Relaxed structures: Rh

Hydrostatic pressure was applied to Rh. The atoms and the lattice relaxed at each pressure.

Rh (Fm-3m), at 2.5 GPa, relaxed in PBEsol (VASP):
{"group": "Fm-3m", "cell": {"a": 3.769}, "sites": [["Rh", "4a", 0, 0, 0]]}

Rh (Fm-3m), at 2.5 GPa, relaxed in PBE (Quantum ESPRESSO):
{"group": "Fm-3m", "cell": {"a": 3.821}, "sites": [["Rh", "4a", 0, 0, 0]]}

Rh (Fm-3m), at 2.5 GPa, relaxed in r2SCAN (GPAW):
{"group": "Fm-3m", "cell": {"a": 3.81}, "sites": [["Rh", "4a", 0, 0, 0]]}

Rh (Fm-3m), at 5 GPa, relaxed in PBE (Quantum ESPRESSO):
{"group": "Fm-3m", "cell": {"a": 3.81}, "sites": [["Rh", "4a", 0, 0, 0]]}

Rh (Fm-3m), at 5 GPa, relaxed in r2SCAN (GPAW):
{"group": "Fm-3m", "cell": {"a": 3.799}, "sites": [["Rh", "4a", 0, 0, 0]]}

Rh (Fm-3m), at 7.5 GPa, relaxed in PBEsol (VASP):
{"group": "Fm-3m", "cell": {"a": 3.749}, "sites": [["Rh", "4a", 0, 0, 0]]}

Rh (Fm-3m), at 7.5 GPa, relaxed in PBE (Quantum ESPRESSO):
{"group": "Fm-3m", "cell": {"a": 3.799}, "sites": [["Rh", "4a", 0, 0, 0]]}

Rh (Fm-3m), at 7.5 GPa, relaxed in r2SCAN (GPAW):
{"group": "Fm-3m", "cell": {"a": 3.789}, "sites": [["Rh", "4a", 0, 0, 0]]}

Rh (Fm-3m), at 10 GPa, relaxed in PBE (Quantum ESPRESSO):
{"group": "Fm-3m", "cell": {"a": 3.788}, "sites": [["Rh", "4a", 0, 0, 0]]}

Rh (Fm-3m), at 10 GPa, relaxed in r2SCAN (GPAW):
{"group": "Fm-3m", "cell": {"a": 3.779}, "sites": [["Rh", "4a", 0, 0, 0]]}
